Computed properties of HfNbC2 (P-6m2)

This crystal was derived from TaNbC2 (P-6m2; itself made from NbN by substitution) by replacing Ta by Hf.

PBE: plane-wave DFT (Quantum ESPRESSO), gave the structure
MACE-MPA-0: machine-learned potential, relaxed for itself
LAK: meta-GGA DFT (VASP), at the PBE geometry
PBEsol: plane-wave DFT (VASP), relaxed for itself

Computing times, on virtual CPUs of a shared server
Method | k-points | One run
PBE (Quantum ESPRESSO) | 15×15×4 | 5 min on 8 CPUs
PBEsol (VASP) | 15×15×4 | not given
LAK (VASP) | 15×15×4 | not given
MACE-MPA-0 | n/a | under 1 s on 1 CPU
One run is the wall time to compute the 8-atom cell from scratch, at fixed geometry with those k-points, plus any analysis of its bands, orbitals and charges, which differs between methods.

The density of states is a broadened average over interpolated bands, and can be 20% or more from the value at the Fermi level itself. The formation energy's elemental references include diamond-cubic C.

Property | Method and value
Formation energy (eV/atom) | PBE gives −0.599, MACE-MPA-0 gives −0.565, PBEsol gives −0.622
Volume per atom (Å³) | PBE gives 12.22, MACE-MPA-0 gives 12.24, PBEsol gives 11.89
Bulk modulus (GPa) | MACE-MPA-0 gives 275
Density of states at E_F (states/eV per atom) | PBE gives 0.44, LAK gives 0.35, PBEsol gives 0.44

It has no band gap in PBE, and the states at the Fermi level are mainly Nb d and C p.

At 0 K, MACE-MPA-0 finds no imaginary vibration in a supercell of 32 atoms.

{"space_group": "P-6m2 (No. 187)", "abc_angstrom": [3.206, 3.206, 10.987], "angles": [90, 90, 120], "sites": [["C", "2g", 0, 0, 0.2433], ["C", "1e", 0.6667, 0.3333, 0], ["C", "1d", 0.3333, 0.6667, 0.5], ["Nb", "2h", 0.3333, 0.6667, 0.1281], ["Hf", "2i", 0.6667, 0.3333, 0.3669]]}